Relaxed structures: NiCuSb2

One point defect at a time was put into NiCuSb2: Cu-on-Ni antisite; Sb vacancy. The perfect cell has 36 atoms. Its lattice was held, and the atoms relaxed.

A neutral Cu-on-Ni antisite in NiCuSb2 (P-3m1), 36-atom cell, relaxed in r2SCAN (VASP):
{"group": "R-3m", "cell": {"a": 12.19, "c": 15.325}, "sites": [["Cu", "3a", 0, 0, 0], ["Cu", "3b", 0, 0, 0.5], ["Cu", "6c", 0, 0, 0.1649], ["Cu", "18g", 0, 0.3323, 0.5], ["Ni", "6c", 0, 0, 0.3324], ["Ni", "18f", 0, 0.3335, 0], ["Sb", "18h", 0.1059, 0.553, 0.7437], ["Sb", "18h", 0.1107, 0.2215, 0.4081], ["Sb", "18h", 0.111, 0.2219, 0.743]]}

A neutral Cu-on-Ni antisite in NiCuSb2 (P-3m1), 36-atom cell, relaxed in PBEsol (VASP):
{"group": "R-3m", "cell": {"a": 12.138, "c": 15.138}, "sites": [["Cu", "3a", 0, 0, 0], ["Cu", "3b", 0, 0, 0.5], ["Cu", "6c", 0, 0, 0.1649], ["Cu", "18g", 0, 0.3322, 0.5], ["Ni", "6c", 0, 0, 0.3323], ["Ni", "18f", 0, 0.3334, 0], ["Sb", "18h", 0.1061, 0.553, 0.7446], ["Sb", "18h", 0.1107, 0.2214, 0.4089], ["Sb", "18h", 0.111, 0.222, 0.7441]]}

A neutral Sb vacancy in NiCuSb2 (P-3m1), 36-atom cell, relaxed in r2SCAN (VASP):
{"group": "R3m", "cell": {"a": 12.19, "c": 15.325}, "sites": [["Cu", "9b", 0.0945, 0.5472, 0.5531], ["Cu", "9b", 0.11, 0.22, 0.5566], ["Cu", "9b", 0.1109, 0.5554, 0.8894], ["Ni", "9b", 0.1027, 0.5513, 0.7227], ["Ni", "9b", 0.1089, 0.5545, 0.0573], ["Ni", "9b", 0.1106, 0.2213, 0.7225], ["Sb", "3a", 0, 0, 0.3134], ["Sb", "3a", 0, 0, 0.6494], ["Sb", "9b", 0.2138, 0.1069, 0.122], ["Sb", "9b", 0.2187, 0.1093, 0.8031], ["Sb", "9b", 0.2209, 0.1105, 0.4654], ["Sb", "18c", 0.0015, 0.3346, 0.647]]}

A neutral Sb vacancy in NiCuSb2 (P-3m1), 36-atom cell, relaxed in PBEsol (VASP):
{"group": "R3m", "cell": {"a": 12.138, "c": 15.138}, "sites": [["Cu", "9b", 0.0957, 0.5478, 0.5534], ["Cu", "9b", 0.1101, 0.2203, 0.5565], ["Cu", "9b", 0.1111, 0.2222, 0.2226], ["Ni", "9b", 0.1034, 0.5517, 0.7223], ["Ni", "9b", 0.1088, 0.5544, 0.057], ["Ni", "9b", 0.1106, 0.2213, 0.7226], ["Sb", "3a", 0, 0, 0.3125], ["Sb", "3a", 0, 0, 0.6484], ["Sb", "9b", 0.2138, 0.1069, 0.1232], ["Sb", "9b", 0.2187, 0.1094, 0.8041], ["Sb", "9b", 0.2212, 0.1106, 0.4661], ["Sb", "18c", 0.0011, 0.334, 0.6461]]}
